Sc6Ru4CuAu (I4/mmm)

Sc6Ru4CuAu was modelled from Sc3Ru2Au (P4/mmm) by replacing 50% of the Au by Cu in an ordered pattern.

r2SCAN: meta-GGA DFT (VASP), gave the structure
PBEsol: plane-wave DFT (VASP), relaxed for itself
SevenNet-0: machine-learned potential, relaxed for itself

Computing times, on virtual CPUs of a shared Intel Xeon server
Method | k-points | One run
r2SCAN (VASP) | 7×7×7 | not given
r2SCAN (GPAW) | 7×7×7 | 58 min on 8 CPUs
PBEsol (VASP) | 7×7×7 | not given
MS-B86bl (VASP) | 7×7×7 | not given
LAK (VASP) | 7×7×7 | not given
SevenNet-0 | n/a | under 1 s on 1 CPU
One run is the wall time to compute the 12-atom cell from scratch, at fixed geometry with those k-points, plus any analysis of its bands, orbitals and charges, which differs between methods.

The density of states is a broadened average over interpolated bands, and can be 20% or more from the value at the Fermi level itself.

The crystal is tetragonal (I4/mmm). Its primitive cell in fractional coordinates:
a, b, c = 4.6, 4.6, 10.172 Å; α, β, γ = 103.07°, 103.07°, 90°
Sc 0 0 0
Sc 0.5 0.5 0
Sc 0.16 0.16 0.3199
Sc 0.66 0.66 0.3199
Sc 0.34 0.34 0.6801
Sc 0.84 0.84 0.6801
Ru 0.0845 0.5845 0.1691
Ru 0.5839 0.0839 0.1679
Ru 0.4155 0.9155 0.8309
Ru 0.9161 0.4161 0.8321
Cu 0.25 0.75 0.5
Au 0.75 0.25 0.5

At 0 K, SevenNet-0 finds no imaginary vibration in a supercell of 48 atoms. Its r2SCAN energy of mixing from Sc3Ru2Au and Sc3Ru2Cu in the P4/mmm structure is −3 meV/atom.

Method | Formation energy (eV/atom) | Volume per atom (Å³) | Bulk modulus (GPa) | Density of states within 0.4 eV of E_F (states/eV per atom)
r2SCAN | −0.659 | 16.99 | n/a | 0.46
PBEsol | −0.585 | 16.51 | n/a | 0.49
SevenNet-0 | −0.626 | 17.39 | 133 | n/a

It has no band gap in r2SCAN, and the states at the Fermi level are mainly Sc d and Ru d.